Relaxed structures: InSb

Films of InSb with (11-20) faces were cut to different thicknesses. Each has the bulk's composition, and bare surfaces. The in-plane lattice was held at the bulk's, and all atoms relaxed.

InSb (P63mc), relaxed in PBE+D3 (CP2K):
{"group": "P6_3mc", "cell": {"a": 4.651, "c": 7.657}, "sites": [["In", "2b", "1/3", "2/3", 0.0005], ["Sb", "2b", "1/3", "2/3", 0.3744]]}

The (11-20) surface of InSb (P63mc), 4.7 Å film, relaxed in PBE+D3 (CP2K):
8
Lattice="7.6568 0 0 0 8.0567 0 0 0 15.3401" pbc="T T F"
Sb 4.93 1.255 6.168
Sb 1.101 6.802 6.168
In 7.513 1.036 7.33
In 3.685 7.02 7.33
In 3.685 2.992 8.01
In 7.513 5.065 8.01
Sb 1.101 2.773 9.172
Sb 4.93 5.283 9.172

The (11-20) surface of InSb (P63mc), 7.0 Å film, relaxed in PBE+D3 (CP2K):
12
Lattice="7.6568 0 0 0 8.0567 0 0 0 17.6803" pbc="T T F"
Sb 4.8 1.546 6.235
Sb 0.971 6.51 6.235
In 7.483 0.95 6.962
In 3.655 7.106 6.962
In 4.014 2.522 8.84
Sb 1.093 2.726 8.84
Sb 4.921 5.33 8.84
In 0.185 5.534 8.84
In 7.483 0.95 10.719
In 3.655 7.106 10.719
Sb 4.8 1.546 11.446
Sb 0.971 6.51 11.446

The (11-20) surface of InSb (P63mc), 9.4 Å film, relaxed in PBE+D3 (CP2K):
16
Lattice="7.6568 0 0 0 8.0567 0 0 0 20.0205" pbc="T T F"
Sb 4.793 1.497 6.218
Sb 0.965 6.56 6.218
In 7.424 0.916 7.096
In 3.596 7.141 7.096
In 3.953 2.603 8.725
In 0.124 5.454 8.725
Sb 1.059 2.715 8.891
Sb 4.888 5.342 8.891
Sb 4.888 1.313 11.129
Sb 1.059 6.743 11.129
In 0.124 1.425 11.296
In 3.953 6.631 11.296
In 3.596 3.113 12.925
In 7.424 4.944 12.925
Sb 0.965 2.532 13.802
Sb 4.793 5.525 13.802

The (11-20) surface of InSb (P63mc), 11.7 Å film, relaxed in PBE (VASP):
20
Lattice="7.6998 0 0 0 8.1065 0 0 0 22.3606" pbc="T T F"
Sb 4.802 1.502 6.256
Sb 0.952 6.604 6.256
In 7.446 0.917 7.079
In 3.596 7.189 7.079
In 3.946 2.62 8.764
Sb 1.048 2.746 8.837
Sb 4.898 5.361 8.837
In 0.096 5.486 8.764
In 0.091 1.371 11.18
Sb 4.891 1.354 11.18
In 3.941 6.735 11.18
Sb 1.041 6.752 11.18
Sb 1.048 2.746 13.523
Sb 4.898 5.361 13.523
In 3.946 2.62 13.596
In 0.096 5.486 13.596
In 7.446 0.917 15.282
In 3.596 7.189 15.282
Sb 4.802 1.502 16.105
Sb 0.952 6.604 16.105

The (11-20) surface of InSb (P63mc), 11.7 Å film, relaxed in PBE+D3 (CP2K):
20
Lattice="7.6568 0 0 0 8.0567 0 0 0 22.3606" pbc="T T F"
Sb 4.771 1.517 6.26
Sb 0.942 6.54 6.26
In 7.408 0.906 7.086
In 3.579 7.151 7.086
In 3.923 2.599 8.778
Sb 1.042 2.728 8.848
Sb 4.87 5.329 8.848
In 0.095 5.458 8.778
Sb 4.867 1.34 11.18
In 0.091 1.37 11.18
Sb 1.038 6.717 11.18
In 3.919 6.687 11.18
Sb 1.042 2.728 13.512
Sb 4.87 5.329 13.512
In 3.923 2.599 13.582
In 0.095 5.458 13.582
In 7.408 0.906 15.274
In 3.579 7.151 15.274
Sb 4.771 1.517 16.101
Sb 0.942 6.54 16.101
